Relaxed structures: IrPt4

In IrPt4, a fraction x of the Ir atoms was replaced by Mo. Every composition used one cell of 10 atoms with 2 of these sites, and the atoms and the lattice relaxed.

IrPt4 (I4/m), relaxed in MS-B86bl (VASP):
{"group": "I4/m", "cell": {"a": 6.153, "c": 3.887}, "sites": [["Ir", "2a", 0, 0, 0], ["Pt", "8h", 0.1008, 0.7022, 0.5]]}

MoIrPt8 (P4/m), relaxed in PBEsol (our DFT code):
{"group": "P4/m", "cell": {"a": 6.181, "c": 3.894}, "sites": [["Ir", "1d", 0.5, 0.5, 0.5], ["Mo", "1a", 0, 0, 0], ["Pt", "4j", 0.2033, 0.6085, 0], ["Pt", "4k", 0.0961, 0.2959, 0.5]]}

MoIrPt8 (P4/m), relaxed in MS-B86bl (VASP):
{"group": "P4/m", "cell": {"a": 6.17, "c": 3.889}, "sites": [["Ir", "1d", 0.5, 0.5, 0.5], ["Mo", "1a", 0, 0, 0], ["Pt", "4j", 0.2036, 0.6085, 0], ["Pt", "4k", 0.0959, 0.2963, 0.5]]}

MoIrPt8 (P4/m), relaxed in HSE06 (our DFT code):
{"group": "P4/m", "cell": {"a": 6.185, "c": 3.903}, "sites": [["Ir", "1d", 0.5, 0.5, 0.5], ["Mo", "1a", 0, 0, 0], ["Pt", "4j", 0.2047, 0.6104, 0], ["Pt", "4k", 0.0938, 0.2955, 0.5]]}
